Relaxed structures: Zr3AlN

Films of Zr3AlN with (110) faces were cut to different thicknesses. Each has the bulk's composition, and bare surfaces. The in-plane lattice was held at the bulk's, and all atoms relaxed.

The (110) surface of Zr3AlN (Cmcm), 6.4 Å film, relaxed in r2SCAN:
20
Lattice="8.9874 0 0 0 6.0137 0 0 0 18.5988" pbc="T T F"
Zr 0.43 0.833 6.704
Zr 4.064 0.833 6.704
Al 6.741 2.126 6.716
Zr 2.247 4.569 7.677
N 0.029 5.142 7.775
N 4.465 5.142 7.775
Zr 6.741 5.526 7.909
Al 2.247 1.886 8.508
Zr 4.898 3.165 8.716
Zr 8.583 3.165 8.716
Zr 0.405 0.023 9.883
Zr 4.089 0.023 9.883
Al 6.741 1.302 10.091
Zr 2.247 3.675 10.69
N 4.522 4.06 10.824
N 8.959 4.06 10.824
Zr 6.741 4.633 10.921
Al 2.247 1.062 11.883
Zr 4.924 2.355 11.894
Zr 8.558 2.355 11.894

The (110) surface of Zr3AlN (Cmcm), 6.4 Å film, relaxed in PBEsol:
20
Lattice="8.9326 0 0 0 5.9641 0 0 0 18.5988" pbc="T T F"
Zr 0.424 0.84 6.747
Zr 4.043 0.84 6.747
Al 6.699 2.119 6.737
Zr 2.233 4.547 7.707
N 0.03 5.087 7.789
N 4.436 5.087 7.789
Zr 6.699 5.461 7.897
Al 2.233 1.869 8.548
Zr 4.865 3.144 8.711
Zr 8.534 3.144 8.711
Zr 0.399 0.018 9.888
Zr 4.068 0.018 9.888
Al 6.699 1.293 10.051
Zr 2.233 3.665 10.702
N 4.496 4.039 10.81
N 8.903 4.039 10.81
Zr 6.699 4.579 10.892
Al 2.233 1.043 11.862
Zr 4.89 2.322 11.852
Zr 8.509 2.322 11.852

The (110) surface of Zr3AlN (Cmcm), 9.6 Å film, relaxed in r2SCAN:
30
Lattice="8.9874 0 0 0 6.0137 0 0 0 21.8035" pbc="T T F"
Zr 0.454 0.866 6.687
Zr 4.039 0.866 6.687
Al 6.741 2.12 6.876
Zr 2.247 4.542 7.571
N 0.05 5.149 7.741
N 4.444 5.149 7.741
Zr 6.741 5.449 7.782
Al 2.247 1.909 8.519
Zr 4.867 3.206 8.815
Zr 8.614 3.206 8.815
Zr 0.434 0.008 9.784
Zr 4.059 0.008 9.784
Al 6.741 1.298 9.97
Zr 2.247 3.621 10.793
N 0 4.13 10.902
N 4.494 4.13 10.902
Zr 6.741 4.638 11.01
Al 2.247 0.948 11.834
Zr 4.928 2.238 12.02
Zr 8.553 2.238 12.02
Zr 0.373 5.054 12.989
Zr 4.121 5.054 12.989
Al 6.741 0.337 13.285
Zr 2.247 2.81 14.021
N 4.544 3.11 14.062
N 8.937 3.11 14.062
Zr 6.741 3.717 14.232
Al 2.247 0.126 14.927
Zr 4.948 1.38 15.117
Zr 8.533 1.38 15.117

The (110) surface of Zr3AlN (Cmcm), 9.6 Å film, relaxed in PBEsol:
30
Lattice="8.9326 0 0 0 5.9641 0 0 0 21.8035" pbc="T T F"
Zr 0.432 0.872 6.739
Zr 4.034 0.872 6.739
Al 6.699 2.123 6.887
Zr 2.233 4.528 7.625
N 0.036 5.093 7.756
N 4.43 5.093 7.756
Zr 6.699 5.409 7.813
Al 2.233 1.881 8.557
Zr 4.835 3.184 8.823
Zr 8.563 3.184 8.823
Zr 0.418 0.003 9.795
Zr 4.048 0.003 9.795
Al 6.699 1.285 9.993
Zr 2.233 3.612 10.796
N 0 4.096 10.902
N 4.466 4.096 10.902
Zr 6.699 4.579 11.008
Al 2.233 0.943 11.811
Zr 4.884 2.224 12.008
Zr 8.515 2.224 12.008
Zr 0.369 5.007 12.981
Zr 4.097 5.007 12.981
Al 6.699 0.346 13.247
Zr 2.233 2.783 13.99
N 4.503 3.099 14.048
N 8.896 3.099 14.048
Zr 6.699 3.663 14.179
Al 2.233 0.104 14.917
Zr 4.898 1.355 15.065
Zr 8.501 1.355 15.065

The (110) surface of Zr3AlN (Cmcm), 12.8 Å film, relaxed in r2SCAN:
40
Lattice="8.9874 0 0 0 6.0137 0 0 0 25.0082" pbc="T T F"
Zr 0.438 0.866 6.662
Zr 4.055 0.866 6.662
Al 6.741 2.134 6.844
Zr 2.247 4.554 7.552
N 0.041 5.153 7.719
N 4.452 5.153 7.719
Zr 6.741 5.48 7.819
Al 2.247 1.901 8.488
Zr 4.85 3.206 8.782
Zr 8.631 3.206 8.782
Zr 0.417 0.02 9.759
Zr 4.077 0.02 9.759
Al 6.741 1.341 10.026
Zr 2.247 3.645 10.731
N 0.003 4.139 10.883
N 4.49 4.139 10.883
Zr 6.741 4.628 10.961
Al 2.247 0.954 11.78
Zr 4.896 2.265 12.079
Zr 8.586 2.265 12.079
Zr 0.402 5.052 12.929
Zr 4.092 5.052 12.929
Al 6.741 0.349 13.228
Zr 2.247 2.69 14.048
N 4.497 3.179 14.125
N 8.984 3.179 14.125
Zr 6.741 3.673 14.277
Al 2.247 5.976 14.982
Zr 4.91 1.283 15.249
Zr 8.571 1.283 15.249
Zr 0.356 4.111 16.226
Zr 4.137 4.111 16.226
Al 6.741 5.416 16.52
Zr 2.247 1.837 17.189
N 4.535 2.164 17.289
N 8.946 2.164 17.289
Zr 6.741 2.763 17.456
Al 2.247 5.184 18.165
Zr 4.932 0.438 18.346
Zr 8.549 0.438 18.346

The (110) surface of Zr3AlN (Cmcm), 12.8 Å film, relaxed in PBEsol:
40
Lattice="8.9326 0 0 0 5.9641 0 0 0 25.0082" pbc="T T F"
Zr 0.421 0.871 6.732
Zr 4.045 0.871 6.732
Al 6.699 2.13 6.89
Zr 2.233 4.531 7.618
N 0.037 5.097 7.758
N 4.43 5.097 7.758
Zr 6.699 5.422 7.852
Al 2.233 1.874 8.542
Zr 4.818 3.185 8.818
Zr 8.581 3.185 8.818
Zr 0.41 0.019 9.791
Zr 4.056 0.019 9.791
Al 6.699 1.324 10.048
Zr 2.233 3.627 10.751
N 0 4.1 10.898
N 4.467 4.1 10.898
Zr 6.699 4.578 10.973
Al 2.233 0.951 11.781
Zr 4.862 2.25 12.085
Zr 8.537 2.25 12.085
Zr 0.396 5.007 12.923
Zr 4.07 5.007 12.923
Al 6.699 0.342 13.227
Zr 2.233 2.679 14.035
N 0 3.157 14.11
N 4.466 3.157 14.11
Zr 6.699 3.63 14.258
Al 2.233 5.933 14.96
Zr 4.876 1.274 15.217
Zr 8.523 1.274 15.217
Zr 0.352 4.072 16.19
Zr 4.114 4.072 16.19
Al 6.699 5.383 16.466
Zr 2.233 1.836 17.157
N 4.503 2.16 17.25
N 8.896 2.16 17.25
Zr 6.699 2.726 17.39
Al 2.233 5.127 18.118
Zr 4.887 0.422 18.276
Zr 8.512 0.422 18.276
